Cubic PtAsCu6 from first principles

PtAsCu6 was built from AuCu3 (Pm-3m) by replacing Au by Pt, then replacing 50% of the Pt by Pd in an ordered pattern, then replacing Pd by As.

Method
PBE: plane-wave DFT (our DFT code), gave the structure
PET-OMat-S: machine-learned potential, relaxed for itself
r2SCAN: meta-GGA DFT (our DFT code), relaxed for itself
RPBE: plane-wave DFT (VASP), relaxed for itself

Computing times, on virtual CPUs of a shared Intel Xeon (Granite Rapids) server
Method | k-points | One run
PBE (our DFT code) | 10×10×10 | 53 s on 1 CPU
RPBE (VASP) | 10×10×10 | not given
r2SCAN (our DFT code) | 10×10×10 | 31 s on 1 CPU
PET-OMat-S | n/a | under 1 s on 1 CPU
One run is the wall time to compute the 8-atom cell from scratch, at fixed geometry with those k-points, plus any analysis of its bands, orbitals and charges, which differs between methods.

The density of states is a broadened average over interpolated bands, and can be 20% or more from the value at the Fermi level itself.

Structure
The crystal is cubic (Fm-3m). Its primitive cell in JSON:
{"lattice_angstrom": [[3.7435, 0.0, 3.7435], [0.0, 3.7435, 3.7435], [0.0, -3.7435, 3.7435]], "species": ["Cu", "Cu", "Cu", "Cu", "Cu", "Cu", "As", "Pt"], "fractional": [[0.0, 0.5, 0.0], [0.0, 0.0, 0.5], [0.5, 0.0, 0.5], [0.5, 0.5, 0.0], [0.5, 0.0, 0.0], [0.5, 0.5, 0.5], [0.0, 0.0, 0.0], [0.0, 0.5, 0.5]]}

Properties
Formation energy (eV/atom): PBE gives −0.038, PET-OMat-S gives −0.045, r2SCAN gives −0.040
Volume per atom (Å³): PBE gives 13.12, PET-OMat-S gives 13.02, r2SCAN gives 12.65, RPBE gives 13.54
Bulk modulus (GPa): PBE gives 144, PET-OMat-S gives 151, r2SCAN gives 162
Density of states at E_F (states/eV per atom): PBE gives 0.38, r2SCAN gives 0.35, RPBE gives 0.40
Shear modulus (GPa): PBE gives 43, PET-OMat-S gives 46, r2SCAN gives 48
Highest phonon at Γ (cm⁻¹): PBE gives 225, PET-OMat-S gives 228, r2SCAN gives 238

It has no band gap in PBE.

Stability
At 0 K, PBE finds no imaginary vibration at the zone centre.